Relaxed structures: Mg4ZnCdS6

Hydrostatic pressure was applied to Mg4ZnCdS6. The atoms and the lattice relaxed at each pressure.

Mg4ZnCdS6 (C2/m), relaxed in r2SCAN (our DFT code):
{"group": "C2/m", "cell": {"a": 19.181, "b": 3.698, "c": 6.415, "beta": 109.48}, "sites": [["Cd", "2d", 0, 0.5, 0.5], ["Mg", "4i", 0.1658, 0, 0.4977], ["Mg", "4i", 0.1687, 0.5, 0.0038], ["S", "4i", 0.0827, 0.5, 0.2395], ["S", "4i", 0.0863, 0, 0.7646], ["S", "4i", 0.2487, 0.5, 0.7457], ["Zn", "2a", 0, 0, 0]]}

Mg4ZnCdS6 (C2/m), relaxed in LDA (SIESTA):
{"group": "C2/m", "cell": {"a": 18.936, "b": 3.656, "c": 6.341, "beta": 109.49}, "sites": [["Cd", "2d", 0, 0.5, 0.5], ["Mg", "4i", 0.1644, 0, 0.4964], ["Mg", "4i", 0.1695, 0.5, 0.0046], ["S", "4i", 0.0817, 0.5, 0.2374], ["S", "4i", 0.0853, 0, 0.7651], ["S", "4i", 0.2484, 0.5, 0.7442], ["Zn", "2a", 0, 0, 0]]}

Mg4ZnCdS6 (C2/m), at 5 GPa, relaxed in r2SCAN (our DFT code):
{"group": "C2/m", "cell": {"a": 18.836, "b": 3.632, "c": 6.301, "beta": 109.47}, "sites": [["Cd", "2d", 0, 0.5, 0.5], ["Mg", "4i", 0.1654, 0, 0.4972], ["Mg", "4i", 0.1694, 0.5, 0.0046], ["S", "4i", 0.0829, 0.5, 0.2389], ["S", "4i", 0.0867, 0, 0.7654], ["S", "4i", 0.2486, 0.5, 0.7449], ["Zn", "2a", 0, 0, 0]]}

Mg4ZnCdS6 (C2/m), at 5 GPa, relaxed in PBEsol (our DFT code):
{"group": "C2/m", "cell": {"a": 18.703, "b": 3.611, "c": 6.265, "beta": 109.47}, "sites": [["Cd", "2d", 0, 0.5, 0.5], ["Mg", "4i", 0.1647, 0, 0.4965], ["Mg", "4i", 0.1697, 0.5, 0.005], ["S", "4i", 0.0822, 0.5, 0.2376], ["S", "4i", 0.086, 0, 0.7659], ["S", "4i", 0.2484, 0.5, 0.744], ["Zn", "2a", 0, 0, 0]]}

Mg4ZnCdS6 (C2/m), at 5 GPa, relaxed in LDA (SIESTA):
{"group": "C2/m", "cell": {"a": 18.61, "b": 3.594, "c": 6.232, "beta": 109.48}, "sites": [["Cd", "2d", 0, 0.5, 0.5], ["Mg", "4i", 0.1641, 0, 0.496], ["Mg", "4i", 0.1702, 0.5, 0.0054], ["S", "4i", 0.082, 0.5, 0.2369], ["S", "4i", 0.0858, 0, 0.7661], ["S", "4i", 0.2483, 0.5, 0.7431], ["Zn", "2a", 0, 0, 0]]}

Mg4ZnCdS6 (C2/m), at 10 GPa, relaxed in r2SCAN (our DFT code):
{"group": "C2/m", "cell": {"a": 18.555, "b": 3.578, "c": 6.209, "beta": 109.47}, "sites": [["Cd", "2d", 0, 0.5, 0.5], ["Mg", "4i", 0.1651, 0, 0.4969], ["Mg", "4i", 0.17, 0.5, 0.0052], ["S", "4i", 0.0831, 0.5, 0.2385], ["S", "4i", 0.0871, 0, 0.7662], ["S", "4i", 0.2485, 0.5, 0.7441], ["Zn", "2a", 0, 0, 0]]}

Mg4ZnCdS6 (C2/m), at 10 GPa, relaxed in PBEsol (our DFT code):
{"group": "C2/m", "cell": {"a": 18.422, "b": 3.558, "c": 6.174, "beta": 109.47}, "sites": [["Cd", "2d", 0, 0.5, 0.5], ["Mg", "4i", 0.1644, 0, 0.4962], ["Mg", "4i", 0.1703, 0.5, 0.0057], ["S", "4i", 0.0824, 0.5, 0.237], ["S", "4i", 0.0864, 0, 0.7668], ["S", "4i", 0.2483, 0.5, 0.743], ["Zn", "2a", 0, 0, 0]]}

Mg4ZnCdS6 (C2/m), at 10 GPa, relaxed in LDA (SIESTA):
{"group": "C2/m", "cell": {"a": 18.347, "b": 3.544, "c": 6.145, "beta": 109.49}, "sites": [["Cd", "2d", 0, 0.5, 0.5], ["Mg", "4i", 0.1639, 0, 0.4956], ["Mg", "4i", 0.1707, 0.5, 0.0061], ["S", "4i", 0.0823, 0.5, 0.2365], ["S", "4i", 0.0863, 0, 0.7668], ["S", "4i", 0.2481, 0.5, 0.7421], ["Zn", "2a", 0, 0, 0]]}

Mg4ZnCdS6 (C2/m), at 15 GPa, relaxed in r2SCAN (our DFT code):
{"group": "C2/m", "cell": {"a": 18.317, "b": 3.533, "c": 6.132, "beta": 109.46}, "sites": [["Cd", "2d", 0, 0.5, 0.5], ["Mg", "4i", 0.1649, 0, 0.4966], ["Mg", "4i", 0.1705, 0.5, 0.0058], ["S", "4i", 0.0833, 0.5, 0.2381], ["S", "4i", 0.0874, 0, 0.767], ["S", "4i", 0.2484, 0.5, 0.7434], ["Zn", "2a", 0, 0, 0]]}

Mg4ZnCdS6 (C2/m), at 15 GPa, relaxed in PBEsol (our DFT code):
{"group": "C2/m", "cell": {"a": 18.183, "b": 3.512, "c": 6.097, "beta": 109.46}, "sites": [["Cd", "2d", 0, 0.5, 0.5], ["Mg", "4i", 0.1641, 0, 0.4959], ["Mg", "4i", 0.1709, 0.5, 0.0063], ["S", "4i", 0.0826, 0.5, 0.2366], ["S", "4i", 0.0868, 0, 0.7677], ["S", "4i", 0.2482, 0.5, 0.742], ["Zn", "2a", 0, 0, 0]]}

Mg4ZnCdS6 (C2/m), at 15 GPa, relaxed in LDA (SIESTA):
{"group": "C2/m", "cell": {"a": 18.123, "b": 3.502, "c": 6.072, "beta": 109.49}, "sites": [["Cd", "2d", 0, 0.5, 0.5], ["Mg", "4i", 0.1636, 0, 0.4953], ["Mg", "4i", 0.1712, 0.5, 0.0067], ["S", "4i", 0.0825, 0.5, 0.2362], ["S", "4i", 0.0867, 0, 0.7676], ["S", "4i", 0.248, 0.5, 0.7412], ["Zn", "2a", 0, 0, 0]]}

Mg4ZnCdS6 (C2/m), at 20 GPa, relaxed in r2SCAN (our DFT code):
{"group": "C2/m", "cell": {"a": 18.11, "b": 3.494, "c": 6.065, "beta": 109.46}, "sites": [["Cd", "2d", 0, 0.5, 0.5], ["Mg", "4i", 0.1646, 0, 0.4963], ["Mg", "4i", 0.1709, 0.5, 0.0063], ["S", "4i", 0.0834, 0.5, 0.2378], ["S", "4i", 0.0877, 0, 0.7678], ["S", "4i", 0.2483, 0.5, 0.7427], ["Zn", "2a", 0, 0, 0]]}

Mg4ZnCdS6 (C2/m), at 20 GPa, relaxed in PBEsol (our DFT code):
{"group": "C2/m", "cell": {"a": 17.977, "b": 3.474, "c": 6.031, "beta": 109.47}, "sites": [["Cd", "2d", 0, 0.5, 0.5], ["Mg", "4i", 0.1638, 0, 0.4956], ["Mg", "4i", 0.1714, 0.5, 0.0068], ["S", "4i", 0.0828, 0.5, 0.2362], ["S", "4i", 0.0872, 0, 0.7685], ["S", "4i", 0.2481, 0.5, 0.7411], ["Zn", "2a", 0, 0, 0]]}

Mg4ZnCdS6 (C2/m), at 20 GPa, relaxed in LDA (SIESTA):
{"group": "C2/m", "cell": {"a": 17.928, "b": 3.466, "c": 6.009, "beta": 109.49}, "sites": [["Cd", "2d", 0, 0.5, 0.5], ["Mg", "4i", 0.1634, 0, 0.4951], ["Mg", "4i", 0.1717, 0.5, 0.0072], ["S", "4i", 0.0827, 0.5, 0.2359], ["S", "4i", 0.0871, 0, 0.7684], ["S", "4i", 0.2479, 0.5, 0.7404], ["Zn", "2a", 0, 0, 0]]}
